Relaxed structures: Al2B3N5

In Al2B3N5, one Al atom in 8 (site 2 of 2) was replaced by Si, Ge or Pb. All runs used one cell of 40 atoms, in which the atoms and the lattice relaxed.

Si substituting for Al (site 2 of 2) in Al2B3N5 (R3m), 1 in 8, spin-polarized, relaxed in r2SCAN (VASP):
{"group": "R3m", "cell": {"a": 5.54, "c": 34.272}, "sites": [["Al", "3a", 0, 0, 0.8056], ["Al", "9b", 0.1684, 0.3368, 0.1374], ["Al", "9b", 0.1687, 0.3375, 0.7296], ["B", "3a", 0, 0, 0.2073], ["B", "3a", 0, 0, 0.6015], ["B", "3a", 0, 0, 0.9951], ["B", "9b", 0.002, 0.501, 0.9947], ["B", "9b", 0.1667, 0.3334, 0.5411], ["B", "9b", 0.1669, 0.3337, 0.9345], ["N", "3a", 0, 0, 0.039], ["N", "3a", 0, 0, 0.2525], ["N", "3a", 0, 0, 0.4444], ["N", "3a", 0, 0, 0.6469], ["N", "3a", 0, 0, 0.8601], ["N", "9b", 0.0008, 0.5004, 0.253], ["N", "9b", 0.0009, 0.5005, 0.4491], ["N", "9b", 0.0083, 0.5041, 0.04], ["N", "9b", 0.1674, 0.3349, 0.9794], ["N", "9b", 0.1676, 0.3352, 0.1925], ["Si", "3a", 0, 0, 0.3939]]}

Si substituting for Al (site 2 of 2) in Al2B3N5 (R3m), 1 in 8, spin-polarized, relaxed in PBEsol (Quantum ESPRESSO):
{"group": "R3m", "cell": {"a": 5.53, "c": 34.368}, "sites": [["Al", "3a", 0, 0, 0.8059], ["Al", "9b", 0.1681, 0.3362, 0.7296], ["Al", "9b", 0.1684, 0.3369, 0.1378], ["B", "3a", 0, 0, 0.2075], ["B", "3a", 0, 0, 0.6014], ["B", "3a", 0, 0, 0.9948], ["B", "9b", 0.0001, 0.5001, 0.2081], ["B", "9b", 0.002, 0.501, 0.9943], ["B", "9b", 0.1668, 0.3336, 0.9344], ["N", "3a", 0, 0, 0.0387], ["N", "3a", 0, 0, 0.2526], ["N", "3a", 0, 0, 0.4439], ["N", "3a", 0, 0, 0.6467], ["N", "3a", 0, 0, 0.8606], ["N", "9b", 0.0008, 0.5004, 0.2531], ["N", "9b", 0.001, 0.5005, 0.449], ["N", "9b", 0.0083, 0.5041, 0.0394], ["N", "9b", 0.1673, 0.3346, 0.9793], ["N", "9b", 0.1677, 0.3354, 0.1931], ["Si", "3a", 0, 0, 0.3934]]}

Ge substituting for Al (site 2 of 2) in Al2B3N5 (R3m), 1 in 8, spin-polarized, relaxed in r2SCAN (VASP):
{"group": "R3m", "cell": {"a": 5.565, "c": 34.408}, "sites": [["Al", "3a", 0, 0, 0.1948], ["Al", "9b", 0.0049, 0.5024, 0.6041], ["Al", "9b", 0.1674, 0.3348, 0.5285], ["B", "3a", 0, 0, 0.0051], ["B", "3a", 0, 0, 0.3989], ["B", "3a", 0, 0, 0.7922], ["B", "9b", 0.0002, 0.5001, 0.3989], ["B", "9b", 0.0005, 0.5002, 0.7921], ["B", "9b", 0.1668, 0.3336, 0.3391], ["Ge", "3a", 0, 0, 0.6046], ["N", "3a", 0, 0, 0.1402], ["N", "3a", 0, 0, 0.354], ["N", "3a", 0, 0, 0.5514], ["N", "3a", 0, 0, 0.7474], ["N", "3a", 0, 0, 0.9612], ["N", "9b", 0.0004, 0.5002, 0.1405], ["N", "9b", 0.0011, 0.5005, 0.3541], ["N", "9b", 0.0047, 0.5024, 0.9611], ["N", "9b", 0.1668, 0.3336, 0.0806], ["N", "9b", 0.1671, 0.3343, 0.8844]]}

Ge substituting for Al (site 2 of 2) in Al2B3N5 (R3m), 1 in 8, spin-polarized, relaxed in PBEsol (Quantum ESPRESSO):
{"group": "R3m", "cell": {"a": 5.552, "c": 34.51}, "sites": [["Al", "3a", 0, 0, 0.8054], ["Al", "9b", 0.002, 0.501, 0.8053], ["Al", "9b", 0.1684, 0.3367, 0.7292], ["B", "3a", 0, 0, 0.208], ["B", "3a", 0, 0, 0.6011], ["B", "3a", 0, 0, 0.9946], ["B", "9b", 0.0007, 0.5004, 0.9938], ["B", "9b", 0.1667, 0.3334, 0.9344], ["B", "9b", 0.1667, 0.3334, 0.5415], ["Ge", "3a", 0, 0, 0.3949], ["N", "3a", 0, 0, 0.0385], ["N", "3a", 0, 0, 0.2528], ["N", "3a", 0, 0, 0.4482], ["N", "3a", 0, 0, 0.6459], ["N", "3a", 0, 0, 0.8603], ["N", "9b", 0.0002, 0.5001, 0.2529], ["N", "9b", 0.0008, 0.5004, 0.4488], ["N", "9b", 0.167, 0.3341, 0.1934], ["N", "9b", 0.1671, 0.3342, 0.9791], ["N", "9b", 0.1687, 0.3374, 0.3717]]}

Pb substituting for Al (site 2 of 2) in Al2B3N5 (R3m), 1 in 8, spin-polarized, relaxed in r2SCAN (VASP):
{"group": "R3m", "cell": {"a": 5.616, "c": 35.006}, "sites": [["Al", "3a", 0, 0, 0.8034], ["Al", "9b", 0.0156, 0.5078, 0.8074], ["Al", "9b", 0.1672, 0.3344, 0.7269], ["B", "3a", 0, 0, 0.21], ["B", "3a", 0, 0, 0.5999], ["B", "3a", 0, 0, 0.9939], ["B", "9b", 0.0005, 0.5002, 0.601], ["B", "9b", 0.1677, 0.3354, 0.5414], ["B", "9b", 0.1682, 0.3364, 0.326], ["N", "3a", 0, 0, 0.0383], ["N", "3a", 0, 0, 0.2536], ["N", "3a", 0, 0, 0.466], ["N", "3a", 0, 0, 0.6433], ["N", "3a", 0, 0, 0.8585], ["N", "9b", 0.002, 0.501, 0.6449], ["N", "9b", 0.0101, 0.505, 0.8611], ["N", "9b", 0.1676, 0.3353, 0.7811], ["N", "9b", 0.1676, 0.3353, 0.5854], ["N", "9b", 0.1791, 0.3582, 0.3687], ["Pb", "3a", 0, 0, 0.4013]]}

Pb substituting for Al (site 2 of 2) in Al2B3N5 (R3m), 1 in 8, spin-polarized, relaxed in PBEsol (Quantum ESPRESSO):
{"group": "R3m", "cell": {"a": 5.599, "c": 35.088}, "sites": [["Al", "3a", 0, 0, 0.1963], ["Al", "9b", 0.0012, 0.5006, 0.6065], ["Al", "9b", 0.175, 0.35, 0.5256], ["B", "3a", 0, 0, 0.0064], ["B", "3a", 0, 0, 0.4001], ["B", "3a", 0, 0, 0.7898], ["B", "9b", 0.0018, 0.5009, 0.7917], ["B", "9b", 0.0022, 0.5011, 0.0076], ["B", "9b", 0.1669, 0.3338, 0.7324], ["N", "3a", 0, 0, 0.141], ["N", "3a", 0, 0, 0.3567], ["N", "3a", 0, 0, 0.5343], ["N", "3a", 0, 0, 0.7462], ["N", "3a", 0, 0, 0.9623], ["N", "9b", 0.0018, 0.5009, 0.5524], ["N", "9b", 0.0019, 0.5009, 0.7478], ["N", "9b", 0.0235, 0.5118, 0.965], ["N", "9b", 0.1676, 0.3352, 0.6886], ["N", "9b", 0.1714, 0.3429, 0.4718], ["Pb", "3a", 0, 0, 0.5986]]}
